Ti2NbCu (Fm-3m)

Ti2NbCu was built from Ti2NbPd (Fm-3m) by replacing Pd by Cu.

Method
We optimised the atoms and lattice with plane-wave r2SCAN in our DFT code, keeping the symmetry. For comparison we relaxed it with the hybrid HSE06 (our DFT code).

Computing times, on virtual CPUs of a shared AMD EPYC server
Method | k-points | One run
r2SCAN (our DFT code) | 10×10×10 | 23 s on 1 CPU
OFR2 (VASP) | 10×10×10 | not given
r2SCAN+SOC (our DFT code) | 10×10×10 | 28 s on 1 CPU
HSE06 (our DFT code) | 8×8×8 | 20 s on 4 CPUs
HISS+SOC (our DFT code) | 8×8×8 | 81 s on 12 CPUs
One run is the wall time to compute the 4-atom cell from scratch, at fixed geometry with those k-points, plus any analysis of its bands, orbitals and charges, which differs between methods.

The plasma energy is the unscreened one, from the bands' slopes on the Fermi surface, which was sampled on a fine grid of its own, and not on the k-mesh. It is not the plasmon's energy, which is shifted by transitions between bands. Among metals that have been measured, Drude fits to optical data mostly come within 10% of such values for simple and noble metals. They are up to about 40% lower for transition metals and their compounds, and lower still for strongly correlated ones. The resistivity is only the part that phonons cause in a perfect, ordered crystal, by the Boltzmann equation with harmonic phonons and no thermal expansion. In tests, half of 74 compounds measured 1.1 to 2 times r2SCAN's value, or 1.2 to 2.1 times PBEsol's, in part from their defects. A quarter measured more, carbides often several times as much, and a few about a third less than was computed. With a mean free path under about 3 nm a real metal's resistivity begins to saturate. That is left out, and may be why PBEsol puts titanium's and vanadium's about 25% high. Vanadium's is 60% high in r2SCAN, which makes its coupling too strong. HSE06 tends to make a metal's bands too wide and its moments too large, so a GGA is often nearer to measurement.

Structure
data_Ti2NbCu
_symmetry_space_group_name_H-M 'Fm-3m'
_symmetry_Int_Tables_number 225
_cell_length_a 6.288
_cell_length_b 6.288
_cell_length_c 6.288
_cell_angle_alpha 90
_cell_angle_beta 90
_cell_angle_gamma 90
loop_
_atom_site_label
_atom_site_fract_x
_atom_site_fract_y
_atom_site_fract_z
Ti1 0.25 0.25 0.25
Nb1 0 0 0
Cu1 0 0 0.5

Stability
At 0 K, r2SCAN finds no imaginary vibration in a supercell of 256 atoms. In r2SCAN it is unstable against its elements.

Properties
Formation energy (eV/atom): r2SCAN gives 0.030, HSE06 gives 0.127
Volume per atom (Å³): r2SCAN gives 15.54, HSE06 gives 15.54
Resistivity from phonons at 300 K (mean over directions), in μΩ cm: r2SCAN gives 42.1
Drude plasma energy (mean over directions), in eV: r2SCAN gives 3.89

It has no band gap in r2SCAN, and the states at the Fermi level are mainly Ti d and Nb d. It has none in HSE06 or HISS+SOC either.